Relaxed structures: Cd2HgS2Te

Films of Cd2HgS2Te with (11-20) faces were cut to different thicknesses. Each has the bulk's composition, and bare surfaces. Indices refer to the conventional cell of the ordered crystal (P3m1). The in-plane lattice was held at the bulk's, and all atoms relaxed.

Cd2HgS2Te (P3m1), relaxed in r2SCAN (VASP):
{"group": "P3m1", "cell": {"a": 4.329, "c": 10.63}, "sites": [["Cd", "1a", 0, 0, 0.9778], ["Cd", "1c", "2/3", "1/3", 0.3566], ["Hg", "1b", "1/3", "2/3", 0.6664], ["S", "1b", "1/3", "2/3", 0.9096], ["S", "1c", "2/3", "1/3", 0.5948], ["Te", "1a", 0, 0, 0.2447]]}

The (11-20) surface of Cd2HgS2Te (P3m1), 4.3 Å film, relaxed in r2SCAN (VASP):
12
Lattice="10.6299 0 0 0 7.4982 0 0 0 15.1431" pbc="T T F"
Te 8.084 3.916 5.992
S 4.546 6.558 6.421
S 1.059 1.327 6.484
Cd 10.574 3.454 7.16
Cd 6.871 6.097 7.232
Hg 3.414 1.141 7.303
Hg 3.414 4.89 7.84
Cd 6.871 2.348 7.911
Cd 10.574 7.203 7.983
S 4.546 2.809 8.722
S 1.059 5.076 8.659
Te 8.084 0.167 9.151

The (11-20) surface of Cd2HgS2Te (P3m1), 4.3 Å film, relaxed in PBEsol (VASP):
12
Lattice="10.5465 0 0 0 7.425 0 0 0 15.1431" pbc="T T F"
Te 8.024 3.878 6.006
S 4.502 6.472 6.414
S 1.052 1.332 6.473
Cd 10.494 3.438 7.178
Cd 6.814 6.044 7.23
Hg 3.39 1.111 7.291
Cd 6.814 2.331 7.913
Hg 3.39 4.823 7.852
Cd 10.494 7.15 7.966
S 4.502 2.76 8.729
S 1.052 5.045 8.67
Te 8.024 0.166 9.137

The (11-20) surface of Cd2HgS2Te (P3m1), 6.4 Å film, relaxed in r2SCAN (VASP):
18
Lattice="10.6299 0 0 0 7.4982 0 0 0 17.2863" pbc="T T F"
Te 7.988 3.662 6.074
S 4.343 6.296 6.416
S 1 1.36 6.5
Cd 6.786 6.03 6.772
Hg 3.408 1.024 6.988
Cd 10.618 3.596 6.957
Cd 0.288 0.146 8.643
Te 8.072 0.123 8.643
S 4.511 2.674 8.643
Cd 7.097 2.783 8.643
S 1.043 5.155 8.643
Hg 3.713 5.169 8.643
Hg 3.408 1.024 10.299
Cd 10.618 3.596 10.33
Cd 6.786 6.03 10.514
S 1 1.36 10.787
S 4.343 6.296 10.871
Te 7.988 3.662 11.213

The (11-20) surface of Cd2HgS2Te (P3m1), 6.4 Å film, relaxed in PBEsol (VASP):
18
Lattice="10.5465 0 0 0 7.425 0 0 0 17.2863" pbc="T T F"
Te 7.926 3.621 6.093
S 4.305 6.231 6.427
S 0.991 1.338 6.503
Cd 6.727 5.966 6.808
Hg 3.383 1.019 7.013
Cd 10.532 3.553 6.986
Te 8.017 0.135 8.643
Cd 0.289 0.155 8.643
S 4.481 2.654 8.643
Cd 7.047 2.769 8.643
S 1.041 5.112 8.643
Hg 3.678 5.122 8.643
Hg 3.383 1.019 10.273
Cd 10.532 3.553 10.3
Cd 6.727 5.966 10.478
S 0.991 1.338 10.783
S 4.305 6.231 10.859
Te 7.926 3.621 11.193

The (11-20) surface of Cd2HgS2Te (P3m1), 8.6 Å film, relaxed in r2SCAN (VASP) (doubtful):
24
Lattice="10.6299 0 0 0 7.4982 0 0 0 19.4294" pbc="T T F"
Te 7.995 3.74 5.894
S 4.374 6.452 6.37
S 1.014 1.302 6.544
Cd 6.788 6.017 6.884
Cd 10.507 3.473 7.076
Hg 3.39 1.093 7.279
Hg 3.586 4.908 8.124
Cd 6.978 2.689 8.287
Cd 0.268 7.491 8.559
Te 8.056 0.117 8.74
S 1.031 5.027 8.692
S 4.479 2.68 8.846
S 4.479 6.429 10.584
S 1.031 1.278 10.737
Te 8.056 3.866 10.689
Cd 0.268 3.742 10.871
Cd 6.978 6.438 11.142
Hg 3.586 1.159 11.306
Hg 3.39 4.842 12.151
Cd 10.507 7.222 12.354
Cd 6.788 2.268 12.545
S 1.014 5.051 12.885
S 4.374 2.703 13.06
Te 7.995 7.489 13.535

The (11-20) surface of Cd2HgS2Te (P3m1), 8.6 Å film, relaxed in PBEsol (VASP):
24
Lattice="10.5465 0 0 0 7.425 0 0 0 19.4294" pbc="T T F"
Te 7.951 3.7 5.927
S 4.336 6.346 6.413
S 1.001 1.297 6.549
Cd 6.731 5.94 6.931
Cd 10.439 3.452 7.117
Hg 3.363 1.056 7.268
Cd 6.925 2.66 8.293
Hg 3.559 4.907 8.269
Cd 0.25 0.021 8.56
S 1.017 5.005 8.721
Te 7.988 0.115 8.763
S 4.445 2.626 8.844
S 4.445 6.338 10.585
S 1.017 1.293 10.708
Te 7.988 3.827 10.666
Cd 0.25 3.733 10.87
Cd 6.925 6.372 11.137
Hg 3.559 1.195 11.16
Hg 3.363 4.769 12.162
Cd 10.439 7.165 12.313
Cd 6.731 2.228 12.498
S 1.001 5.01 12.88
S 4.336 2.634 13.016
Te 7.951 7.412 13.503
